Relaxed structures: Os

Hydrostatic pressure was applied to Os. The atoms and the lattice relaxed at each pressure.

Os (P63/mmc), at 1.5 GPa, relaxed in PBEsol (Quantum ESPRESSO):
{"group": "P6_3/mmc", "cell": {"a": 2.724, "c": 4.304}, "sites": [["Os", "2c", "1/3", "2/3", 0.25]]}

Os (P63/mmc), at 1.5 GPa, relaxed in r2SCAN (VASP):
{"group": "P6_3/mmc", "cell": {"a": 2.736, "c": 4.319}, "sites": [["Os", "2c", "1/3", "2/3", 0.25]]}

Os (P63/mmc), at 3 GPa, relaxed in PBEsol (Quantum ESPRESSO):
{"group": "P6_3/mmc", "cell": {"a": 2.721, "c": 4.3}, "sites": [["Os", "2c", "1/3", "2/3", 0.25]]}

Os (P63/mmc), at 3 GPa, relaxed in r2SCAN (VASP):
{"group": "P6_3/mmc", "cell": {"a": 2.732, "c": 4.314}, "sites": [["Os", "2c", "1/3", "2/3", 0.25]]}

Os (P63/mmc), at 6 GPa, relaxed in PBEsol (Quantum ESPRESSO):
{"group": "P6_3/mmc", "cell": {"a": 2.715, "c": 4.291}, "sites": [["Os", "2c", "1/3", "2/3", 0.25]]}
